Relaxed structures: HfZr3O8

In HfZr3O8, a fraction x of the Zr atoms was replaced by Ti. Every composition used one cell of 12 atoms with 3 of these sites, and the atoms and the lattice relaxed.

HfZr2TiO8 (Pmm2), unstable to distortion according to a learned potential, relaxed in PBE (VASP):
{"group": "Pmm2", "cell": {"a": 3.562, "b": 3.566, "c": 10.513}, "sites": [["Hf", "1d", 0.5, 0.5, 0.0041], ["O", "1b", 0, 0.5, 0.1643], ["O", "1b", 0, 0.5, 0.4009], ["O", "1b", 0, 0.5, 0.6539], ["O", "1b", 0, 0.5, 0.909], ["O", "1c", 0.5, 0, 0.0974], ["O", "1c", 0.5, 0, 0.3335], ["O", "1c", 0.5, 0, 0.5929], ["O", "1c", 0.5, 0, 0.8481], ["Ti", "1a", 0, 0, 0.2489], ["Zr", "1a", 0, 0, 0.7509], ["Zr", "1d", 0.5, 0.5, 0.496]]}
